Relaxed structures: Ga3AlN4

Biaxial strain was applied to Ga3AlN4 in the (001) plane. Positive strain is tensile. Indices refer to the conventional cell of the ordered crystal (Cm). On the cubic axes of the simpler crystal in which Al and Ga aren't told apart, (001) is of the type {311}. The atoms and the rest of the lattice relaxed, so that the only stress is the imposed one.

Ga3AlN4 (Cm), +1% biaxial strain in the (001) plane, relaxed in PBE (VASP):
{"group": "Cm", "cell": {"a": 10.687, "b": 3.223, "c": 10.983, "beta": 100.71}, "sites": [["Al", "2a", 0.0017, 0, 0.503], ["Al", "2a", 0.4992, 0, 0.7476], ["Ga", "2a", 0.0009, 0.5, 0.2529], ["Ga", "2a", 0.2472, 0, 0.8725], ["Ga", "2a", 0.2494, 0.5, 0.1251], ["Ga", "2a", 0.25, 0.5, 0.625], ["Ga", "2a", 0.2521, 0, 0.3775], ["Ga", "2a", 0.4982, 0.5, 0.9973], ["N", "2a", 0.0578, 0, 0.8362], ["N", "2a", 0.0594, 0.5, 0.5932], ["N", "2a", 0.0614, 0.5, 0.0934], ["N", "2a", 0.0634, 0, 0.3504], ["N", "2a", 0.3102, 0.5, 0.9672], ["N", "2a", 0.3128, 0, 0.2193], ["N", "2a", 0.3168, 0, 0.7187], ["N", "2a", 0.3193, 0.5, 0.4707]]}

Ga3AlN4 (Cm), +2% biaxial strain in the (001) plane, relaxed in PBE (VASP):
{"group": "Cm", "cell": {"a": 10.793, "b": 3.255, "c": 10.918, "beta": 101.38}, "sites": [["Al", "2a", 0.0017, 0, 0.5031], ["Al", "2a", 0.499, 0, 0.7476], ["Ga", "2a", 0.0008, 0.5, 0.253], ["Ga", "2a", 0.247, 0, 0.8725], ["Ga", "2a", 0.2492, 0.5, 0.1252], ["Ga", "2a", 0.25, 0.5, 0.6251], ["Ga", "2a", 0.2521, 0, 0.3776], ["Ga", "2a", 0.4979, 0.5, 0.9974], ["N", "2a", 0.0578, 0, 0.8359], ["N", "2a", 0.0596, 0.5, 0.5931], ["N", "2a", 0.0616, 0.5, 0.0933], ["N", "2a", 0.0637, 0, 0.3504], ["N", "2a", 0.3103, 0.5, 0.9671], ["N", "2a", 0.313, 0, 0.2191], ["N", "2a", 0.317, 0, 0.7187], ["N", "2a", 0.3196, 0.5, 0.4707]]}

Ga3AlN4 (Cm), +3% biaxial strain in the (001) plane, relaxed in PBE (VASP):
{"group": "Cm", "cell": {"a": 10.9, "b": 3.287, "c": 10.853, "beta": 102.08}, "sites": [["Al", "2a", 0.0017, 0, 0.5033], ["Al", "2a", 0.4988, 0, 0.7477], ["Ga", "2a", 0.0007, 0.5, 0.2532], ["Ga", "2a", 0.2467, 0, 0.8725], ["Ga", "2a", 0.249, 0.5, 0.1253], ["Ga", "2a", 0.2499, 0.5, 0.6252], ["Ga", "2a", 0.2521, 0, 0.3778], ["Ga", "2a", 0.4976, 0.5, 0.9974], ["N", "2a", 0.0576, 0, 0.8357], ["N", "2a", 0.0597, 0.5, 0.593], ["N", "2a", 0.0617, 0.5, 0.0932], ["N", "2a", 0.064, 0, 0.3504], ["N", "2a", 0.3102, 0.5, 0.9669], ["N", "2a", 0.3132, 0, 0.219], ["N", "2a", 0.3171, 0, 0.7187], ["N", "2a", 0.3199, 0.5, 0.4708]]}

Ga3AlN4 (Cm), +3% biaxial strain in the (001) plane, other dimensions held, relaxed in PBE (VASP):
{"group": "Cm", "cell": {"a": 10.899, "b": 3.287, "c": 11.06, "beta": 100.36}, "sites": [["Al", "2a", 0.0014, 0, 0.503], ["Al", "2a", 0.4991, 0, 0.7477], ["Ga", "2a", 0.0006, 0.5, 0.2531], ["Ga", "2a", 0.2473, 0, 0.8729], ["Ga", "2a", 0.2493, 0.5, 0.1254], ["Ga", "2a", 0.2501, 0.5, 0.6253], ["Ga", "2a", 0.2519, 0, 0.3777], ["Ga", "2a", 0.4981, 0.5, 0.9976], ["N", "2a", 0.058, 0, 0.8359], ["N", "2a", 0.0594, 0.5, 0.5929], ["N", "2a", 0.0617, 0.5, 0.0932], ["N", "2a", 0.0634, 0, 0.3501], ["N", "2a", 0.3104, 0.5, 0.9671], ["N", "2a", 0.3129, 0, 0.2191], ["N", "2a", 0.3171, 0, 0.7186], ["N", "2a", 0.3194, 0.5, 0.4705]]}
